Relaxed structures: W4MoN5

Biaxial strain was applied to W4MoN5 in the (11-20) plane. Positive strain is tensile. The atoms and the rest of the lattice relaxed, so that the only stress is the imposed one.

W4MoN5 (P-6m2), -0.5% biaxial strain in the (11-20) plane, relaxed in r2SCAN (VASP):
{"group": "Amm2", "cell": {"a": 14.394, "b": 2.868, "c": 4.925}, "sites": [["Mo", "2b", 0.5, 0, 0], ["N", "2a", 0, 0, 0.6664], ["N", "4c", 0.2008, 0, 0.6665], ["N", "4c", 0.3962, 0, 0.6665], ["W", "4c", 0.1, 0, 0.0002], ["W", "4c", 0.3007, 0, 0.0003]]}

W4MoN5 (P-6m2), -0.5% biaxial strain in the (11-20) plane, relaxed in PBEsol (VASP):
{"group": "Amm2", "cell": {"a": 14.292, "b": 2.856, "c": 4.904}, "sites": [["Mo", "2b", 0.5, 0, 0], ["N", "2a", 0, 0, 0.6664], ["N", "4c", 0.201, 0, 0.6665], ["N", "4c", 0.3974, 0, 0.6664], ["W", "4c", 0.1002, 0, 0.0003], ["W", "4c", 0.301, 0, 0.0003]]}

W4MoN5 (P-6m2), -1% biaxial strain in the (11-20) plane, relaxed in r2SCAN (VASP):
{"group": "Amm2", "cell": {"a": 14.322, "b": 2.878, "c": 4.901}, "sites": [["Mo", "2b", 0.5, 0, 0.0001], ["N", "2a", 0, 0, 0.666], ["N", "4c", 0.2008, 0, 0.6663], ["N", "4c", 0.3964, 0, 0.6662], ["W", "4c", 0.1, 0, 0.0004], ["W", "4c", 0.3007, 0, 0.0007]]}

W4MoN5 (P-6m2), -1% biaxial strain in the (11-20) plane, relaxed in PBEsol (VASP):
{"group": "Amm2", "cell": {"a": 14.22, "b": 2.867, "c": 4.879}, "sites": [["Mo", "2b", 0.5, 0, 0.0001], ["N", "2a", 0, 0, 0.6661], ["N", "4c", 0.201, 0, 0.6662], ["N", "4c", 0.3975, 0, 0.666], ["W", "4c", 0.1002, 0, 0.0006], ["W", "4c", 0.301, 0, 0.0007]]}

W4MoN5 (P-6m2), -1.5% biaxial strain in the (11-20) plane, relaxed in r2SCAN (VASP):
{"group": "Amm2", "cell": {"a": 14.25, "b": 2.889, "c": 4.876}, "sites": [["Mo", "2b", 0.5, 0, 0.0003], ["N", "2a", 0, 0, 0.6657], ["N", "4c", 0.2008, 0, 0.666], ["N", "4c", 0.3967, 0, 0.6657], ["W", "4c", 0.1, 0, 0.0009], ["W", "4c", 0.3008, 0, 0.0011]]}

W4MoN5 (P-6m2), -1.5% biaxial strain in the (11-20) plane, relaxed in PBEsol (VASP):
{"group": "Amm2", "cell": {"a": 14.148, "b": 2.878, "c": 4.855}, "sites": [["Mo", "2b", 0.5, 0, 0.0004], ["N", "2a", 0, 0, 0.6657], ["N", "4c", 0.2009, 0, 0.6658], ["N", "4c", 0.3977, 0, 0.6656], ["W", "4c", 0.1002, 0, 0.0011], ["W", "4c", 0.301, 0, 0.0011]]}

W4MoN5 (P-6m2), -1.5% biaxial strain in the (11-20) plane, other dimensions held, relaxed in r2SCAN (VASP):
{"group": "Amm2", "cell": {"a": 14.25, "b": 2.858, "c": 4.876}, "sites": [["Mo", "2b", 0.5, 0, 0.0001], ["N", "2a", 0, 0, 0.6662], ["N", "4c", 0.2008, 0, 0.6663], ["N", "4c", 0.3969, 0, 0.6661], ["W", "4c", 0.1001, 0, 0.0005], ["W", "4c", 0.3008, 0, 0.0006]]}

W4MoN5 (P-6m2), -1.5% biaxial strain in the (11-20) plane, other dimensions held, relaxed in PBEsol (VASP):
{"group": "Amm2", "cell": {"a": 14.148, "b": 2.846, "c": 4.855}, "sites": [["Mo", "2b", 0.5, 0, 0.0002], ["N", "2a", 0, 0, 0.6661], ["N", "4c", 0.201, 0, 0.6662], ["N", "4c", 0.3979, 0, 0.6661], ["W", "4c", 0.1002, 0, 0.0006], ["W", "4c", 0.3011, 0, 0.0006]]}
